Crystal record: TiNbCo4Al2 (Pmm2)

The starting structure is that of TiCo3 (Pm-3m), with 1/3 of the Co replaced by Al and 1/2 of the Ti replaced by Nb in one ordered arrangement.

Method
We optimised the atoms and lattice with plane-wave PBEsol in VASP, keeping the symmetry. We then ran r2SCAN (VASP) on the result. For comparison we relaxed it with the machine-learned potential PET-OMat-S.

Computing times, on virtual CPUs of a shared server
Method | k-points | One run
PBEsol (VASP) | 9×10×5 | 5.3 min on 1 CPU
r2SCAN (VASP) | 9×10×5 | 6.5 min on 4 CPUs
PET-OMat-S | n/a | under 1 s on 1 CPU
One run is the wall time to compute the 8-atom cell from scratch, at fixed geometry with those k-points, plus any analysis of its bands, orbitals and charges, which differs between methods.

The density of states is a broadened average over interpolated bands, and can be 20% or more from the value at the Fermi level itself. The properties listed below are for a state with no moment on Co.

Properties
Formation energy (eV/atom): PBEsol gives −0.285, PET-OMat-S gives −0.275
Volume per atom (Å³): PBEsol gives 12.53, PET-OMat-S gives 13.00
Bulk modulus (GPa): PET-OMat-S gives 164
Density of states at E_F (states/eV per atom): PBEsol gives 0.93, r2SCAN gives 0.84

It has no band gap in PBEsol, and the states at the Fermi level are mainly Co d.

Stability
At 0 K, PET-OMat-S finds no imaginary vibration in a supercell of 32 atoms.

Structure
{"space_group": "Pmm2 (No. 25)", "abc_angstrom": [3.648, 3.842, 7.152], "angles": [90, 90, 90], "sites": [["Al", "1d", 0.5, 0.5, 0.9814], ["Al", "1b", 0, 0.5, 0.2707], ["Ti", "1a", 0, 0, 0.5225], ["Co", "1b", 0, 0.5, 0.7503], ["Co", "1c", 0.5, 0, 0.7366], ["Co", "1c", 0.5, 0, 0.2367], ["Co", "1d", 0.5, 0.5, 0.5119], ["Nb", "1a", 0, 0, 0.9899]]}